Relaxed structures: OsAs2

In OsAs2, one As atom in 16 was replaced by C, Ge or Sb. All runs used one cell of 24 atoms, in which the atoms and the lattice relaxed.

C substituting for As in OsAs2 (Pnnm), 1 in 16, relaxed in r2SCAN:
24
Lattice="-5.395 -0.067 -6.0623 5.395 0.067 -6.0623 -5.4711 -6.2315 0" pbc="T T T"
Os -2.909 -2.939 -10.609
Os -5.47 -6.226 -9.098
As -4.525 -3.957 -9.062
As -0.985 -2.247 -9.118
As -1.805 -5.376 -7.632
Os -2.725 -3.099 -7.581
As -3.585 -0.841 -7.61
As -7.2 -5.443 -7.524
As 1.81 -0.774 -7.545
Os -0.075 -6.159 -6.058
As 0.87 -3.89 -6.094
As -0.944 -2.277 -6.083
As -4.485 -3.983 -6.04
As -6.38 -2.314 -6.038
Os 0.121 -0.075 -5.956
As -7.223 -5.362 -4.547
As -1.754 -5.304 -4.547
Os -2.699 -3.103 -4.547
C 1.32 -1.091 -4.547
As -3.583 -0.816 -4.547
As -4.485 -3.983 -3.053
Os 0.121 -0.075 -3.138
As -0.944 -2.277 -3.011
Os -2.725 -3.099 -1.512

C substituting for As in OsAs2 (Pnnm), 1 in 16, relaxed in PBEsol:
24
Lattice="-5.3929 -0.0673 -5.99 5.3929 0.0673 -5.99 -5.4695 -6.2087 0" pbc="T T T"
Os -2.915 -2.908 -10.483
Os -5.466 -6.206 -8.986
As -4.529 -3.955 -8.954
As -0.98 -2.233 -9.009
As -1.805 -5.347 -7.546
Os -2.725 -3.09 -7.493
As -3.576 -0.845 -7.517
As 1.817 -0.777 -7.458
As -7.197 -5.415 -7.429
Os -10.859 -6.274 -5.989
As -4.487 -3.977 -5.971
As 0.864 -3.887 -6.021
As -6.372 -2.3 -5.966
As -0.941 -2.261 -6.01
Os 0.123 -0.071 -5.89
As -7.22 -5.32 -4.493
As -1.79 -5.307 -4.493
Os -2.701 -3.09 -4.493
C 1.331 -1.097 -4.493
As -3.571 -0.813 -4.493
Os 0.123 -0.071 -3.095
As -4.487 -3.977 -3.014
As -0.941 -2.261 -2.976
Os -2.725 -3.09 -1.492

Ge substituting for As in OsAs2 (Pnnm), 1 in 16, relaxed in r2SCAN:
24
Lattice="-5.4367 0.0008 -6.0721 5.4367 -0.0008 -6.0721 -5.4358 -6.2169 0" pbc="T T T"
Os -2.698 -3.128 -10.626
Os -5.429 -6.214 -9.111
As -4.495 -3.935 -9.113
As -0.929 -2.276 -9.111
As -7.223 -5.385 -7.597
As -1.787 -5.385 -7.583
Os -2.716 -3.108 -7.59
As -3.652 -0.824 -7.629
As 1.785 -0.825 -7.552
Os -10.866 -6.213 -6.07
Os -5.46 -6.204 -6.093
As -4.509 -3.935 -6.076
As 0.942 -3.935 -6.067
As -6.366 -2.275 -6.07
As -0.933 -2.274 -6.072
As -7.213 -5.411 -4.554
As -1.766 -5.396 -4.554
Os -2.721 -3.109 -4.554
Ge 1.766 -0.861 -4.554
As -3.649 -0.822 -4.554
Os -5.46 -6.204 -3.015
As -4.509 -3.935 -3.032
As -0.933 -2.274 -3.036
Os -2.716 -3.108 -1.519

Ge substituting for As in OsAs2 (Pnnm), 1 in 16, relaxed in PBEsol:
24
Lattice="-5.4375 0.0022 -5.9993 5.4375 -0.0022 -5.9993 -5.4349 -6.1946 0" pbc="T T T"
Os -2.699 -3.119 -10.499
Os -5.425 -6.191 -9.001
As -4.499 -3.929 -9.003
As -0.926 -2.259 -9.002
As -7.228 -5.357 -7.508
As -1.79 -5.359 -7.491
Os -2.715 -3.095 -7.498
As -3.648 -0.829 -7.536
As 1.789 -0.831 -7.463
Os -10.863 -6.189 -5.998
Os -5.46 -6.182 -6.019
As -4.511 -3.93 -6.001
As 0.938 -3.931 -5.995
As -6.363 -2.256 -5.996
As -0.927 -2.258 -5.998
As -7.217 -5.381 -4.5
As -1.779 -5.375 -4.5
Os -2.718 -3.098 -4.5
Ge 1.776 -0.861 -4.5
As -3.647 -0.829 -4.5
Os -5.46 -6.182 -2.98
As -4.511 -3.93 -2.998
As -0.927 -2.258 -3.001
Os -2.715 -3.095 -1.501

Sb substituting for As in OsAs2 (Pnnm), 1 in 16, relaxed in r2SCAN:
24
Lattice="-5.4586 0.0179 -6.1046 5.4586 -0.0179 -6.1046 -5.4384 -6.2263 0" pbc="T T T"
Os -2.679 -3.184 -10.683
Os -5.425 -6.224 -9.156
As -4.499 -3.947 -9.155
As -0.921 -2.295 -9.155
As -7.249 -5.384 -7.653
As -1.791 -5.402 -7.608
Os -2.724 -3.121 -7.625
As -3.673 -0.826 -7.63
As 1.785 -0.844 -7.631
Os -10.883 -6.206 -6.106
Os -5.497 -6.208 -6.147
As 0.959 -3.965 -6.107
As -4.522 -3.936 -6.109
As -6.38 -2.277 -6.106
As -0.939 -2.278 -6.114
As -7.237 -5.426 -4.578
As -1.692 -5.319 -4.578
Os -2.719 -3.096 -4.578
As -3.671 -0.831 -4.578
Sb 1.843 -0.835 -4.578
Os -5.497 -6.208 -3.01
As -4.522 -3.936 -3.048
As -0.939 -2.278 -3.043
Os -2.724 -3.121 -1.531

Sb substituting for As in OsAs2 (Pnnm), 1 in 16, relaxed in PBEsol:
24
Lattice="-5.4597 0.019 -6.0357 5.4597 -0.019 -6.0357 -5.4381 -6.1999 0" pbc="T T T"
Os -2.676 -3.175 -10.562
Os -5.426 -6.198 -9.053
As -4.501 -3.937 -9.053
As -0.918 -2.276 -9.051
As -7.255 -5.353 -7.567
As -1.795 -5.372 -7.522
Os -2.725 -3.107 -7.539
As 1.787 -0.852 -7.549
As -3.672 -0.833 -7.54
Os -5.496 -6.183 -6.078
Os -10.886 -6.179 -6.037
As 0.958 -3.956 -6.037
As -4.527 -3.928 -6.039
As -6.378 -2.257 -6.038
As -0.932 -2.261 -6.043
As -7.241 -5.397 -4.527
As -1.69 -5.282 -4.527
Os -2.721 -3.082 -4.527
As -3.671 -0.836 -4.527
Sb 1.853 -0.834 -4.527
Os -5.496 -6.183 -2.976
As -4.527 -3.928 -3.014
As -0.932 -2.261 -3.01
Os -2.725 -3.107 -1.515
